W4GaC2As (P-6m2)

W4GaC2As was modelled from V4GaC2As (P-6m2) by replacing V by W.

The geometry is from r2SCAN (our DFT code, 500 eV cutoff) under symmetry constraints. Single-point runs followed with the hybrid HSE06 (our DFT code). Values from PBEsol (our DFT code) and the machine-learned potential PET-OMAD-S follow a separate relaxation.

Computing times, on virtual CPUs of a shared AMD EPYC server
Method | k-points | One run
r2SCAN (our DFT code) | 16×16×4 | 1.8 min on 1 CPU
PBEsol (our DFT code) | 16×16×4 | 67 s on 1 CPU
LAK (VASP) | 16×16×4 | not given
HSE06 (our DFT code) | 13×13×3 | 42 s on 8 CPUs
PET-OMAD-S | n/a | under 1 s on 1 CPU
One run is the wall time to compute the 8-atom cell from scratch, at fixed geometry with those k-points, plus any analysis of its bands, orbitals and charges, which differs between methods.

The formation energy's elemental references include diamond-cubic C. HSE06 tends to make a metal's bands too wide and its moments too large, so a GGA is often nearer to measurement. The density of states is a broadened average over interpolated bands, and can be 20% or more from the value at the Fermi level itself.

The crystal is hexagonal, P-6m2 (No. 187), with a = 3.146 Å, c = 12.484 Å. Its sites are C 2h (1/3, 2/3, 0.2537); W 2i (2/3, 1/3, 0.3436), 2g (0, 0, 0.1657); Ga 1e (2/3, 1/3, 0); As 1b (0, 0, 1/2).

Property | Method and value
Formation energy (eV/atom) | r2SCAN gives 0.147, PBEsol gives 0.070, PET-OMAD-S gives 0.085
Volume per atom (Å³) | r2SCAN gives 13.38, PBEsol gives 13.17, PET-OMAD-S gives 13.27
Density of states at E_F (states/eV per atom) | r2SCAN gives 0.52, HSE06 gives 0.45, PBEsol gives 0.53
Highest phonon at Γ (cm⁻¹) | PBEsol gives 647, PET-OMAD-S gives 648

It has no band gap in r2SCAN, and the states at the Fermi level are mainly W d. It has none in HSE06 either.

At 0 K, PBEsol finds it unstable against strain. In r2SCAN it is unstable against its elements.